Relaxed structures: Cu6InSn

In Cu6InSn, every Cu atom was replaced by Ag or Au. Each began in the structure of Cu6InSn, and the atoms and the lattice relaxed within its symmetry.

Cu6InSn (Pmm2), unstable to distortion according to a learned potential, relaxed in r2SCAN:
{"group": "Pmm2", "cell": {"a": 2.953, "b": 8.071, "c": 5.014}, "sites": [["Cu", "1b", 0, 0.5, 0.9914], ["Cu", "1d", 0.5, 0.5, 0.5188], ["Cu", "2g", 0, 0.2701, 0.6579], ["Cu", "2h", 0.5, 0.2771, 0.173], ["In", "1c", 0.5, 0, 0.4971], ["Sn", "1a", 0, 0, 0.9975]]}

Ag6InSn (Pmm2), relaxed in r2SCAN:
{"group": "Pmm2", "cell": {"a": 3.062, "b": 9.439, "c": 5.312}, "sites": [["Ag", "1b", 0, 0.5, 0.9973], ["Ag", "1d", 0.5, 0.5, 0.5014], ["Ag", "2g", 0, 0.2589, 0.6638], ["Ag", "2h", 0.5, 0.2612, 0.1688], ["In", "1c", 0.5, 0, 0.5015], ["Sn", "1a", 0, 0, 0.0012]]}

Au6InSn (Pmm2), held on the lattice of Cu6InSn, relaxed in PBE:
{"group": "Pmm2", "cell": {"a": 2.975, "b": 8.188, "c": 5.115}, "sites": [["Au", "1b", 0, 0.5, 0.9997], ["Au", "1d", 0.5, 0.5, 0.5036], ["Au", "2g", 0, 0.248, 0.6641], ["Au", "2h", 0.5, 0.2501, 0.1675], ["In", "1c", 0.5, 0, 0.5], ["Sn", "1a", 0, 0, 0.0003]]}

Au6InSn (Pmm2), held on the lattice of Cu6InSn, relaxed in r2SCAN:
{"group": "Pmm2", "cell": {"a": 2.954, "b": 8.07, "c": 5.015}, "sites": [["Au", "1b", 0, 0.5, 0.0029], ["Au", "1d", 0.5, 0.5, 0.5064], ["Au", "2g", 0, 0.2476, 0.6625], ["Au", "2h", 0.5, 0.2496, 0.1656], ["In", "1c", 0.5, 0, 0.5005], ["Sn", "1a", 0, 0, 0.0007]]}
